Relaxed structures: ZnNi3S4

In ZnNi3S4, every Zn atom was replaced by Mn, Co or Pd. Each began in the structure of ZnNi3S4, and the atoms and the lattice relaxed within its symmetry.

ZnNi3S4 (P-43m), relaxed in PBEsol (Quantum ESPRESSO):
{"group": "P-43m", "cell": {"a": 5.01}, "sites": [["Ni", "3c", 0, 0.5, 0.5], ["S", "4e", 0.2326, 0.2326, 0.2326], ["Zn", "1b", 0.5, 0.5, 0.5]]}

ZnNi3S4 (P-43m), relaxed in SOGGA (VASP):
{"group": "P-43m", "cell": {"a": 4.979}, "sites": [["Ni", "3c", 0, 0.5, 0.5], ["S", "4e", 0.231, 0.231, 0.231], ["Zn", "1b", 0.5, 0.5, 0.5]]}

MnNi3S4 (P-43m), relaxed in PBEsol (Quantum ESPRESSO):
{"group": "P-43m", "cell": {"a": 5.066}, "sites": [["Mn", "1b", 0.5, 0.5, 0.5], ["Ni", "3c", 0, 0.5, 0.5], ["S", "4e", 0.2561, 0.2561, 0.2561]]}

MnNi3S4 (P-43m), relaxed in SOGGA (VASP):
{"group": "P-43m", "cell": {"a": 5.043}, "sites": [["Mn", "1b", 0.5, 0.5, 0.5], ["Ni", "3c", 0, 0.5, 0.5], ["S", "4e", 0.2554, 0.2554, 0.2554]]}

CoNi3S4 (P-43m), spin-polarized, relaxed in SOGGA (VASP):
{"group": "P-43m", "cell": {"a": 4.988}, "sites": [["Co", "1b", 0.5, 0.5, 0.5], ["Ni", "3c", 0, 0.5, 0.5], ["S", "4e", 0.2478, 0.2478, 0.2478]]}

PdNi3S4 (P-43m), relaxed in SOGGA (VASP):
{"group": "P-43m", "cell": {"a": 4.957}, "sites": [["Ni", "3c", 0, 0.5, 0.5], ["Pd", "1b", 0.5, 0.5, 0.5], ["S", "4e", 0.2239, 0.2239, 0.2239]]}

PdNi3S4 (P-43m), relaxed in r2SCAN (VASP):
{"group": "P-43m", "cell": {"a": 5.072}, "sites": [["Ni", "3c", 0, 0.5, 0.5], ["Pd", "1b", 0.5, 0.5, 0.5], ["S", "4e", 0.2313, 0.2313, 0.2313]]}

MnNi3S4 (P-43m), held on the lattice of ZnNi3S4, relaxed in PBEsol (Quantum ESPRESSO):
{"group": "P-43m", "cell": {"a": 5.01}, "sites": [["Mn", "1b", 0.5, 0.5, 0.5], ["Ni", "3c", 0, 0.5, 0.5], ["S", "4e", 0.2533, 0.2533, 0.2533]]}

MnNi3S4 (P-43m), held on the lattice of ZnNi3S4, relaxed in SOGGA (VASP):
{"group": "P-43m", "cell": {"a": 4.979}, "sites": [["Mn", "1b", 0.5, 0.5, 0.5], ["Ni", "3c", 0, 0.5, 0.5], ["S", "4e", 0.2521, 0.2521, 0.2521]]}

MnNi3S4 (P-43m), held on the lattice of ZnNi3S4, relaxed in r2SCAN (VASP):
{"group": "P-43m", "cell": {"a": 5.102}, "sites": [["Mn", "1b", 0.5, 0.5, 0.5], ["Ni", "3c", 0, 0.5, 0.5], ["S", "4e", 0.2579, 0.2579, 0.2579]]}
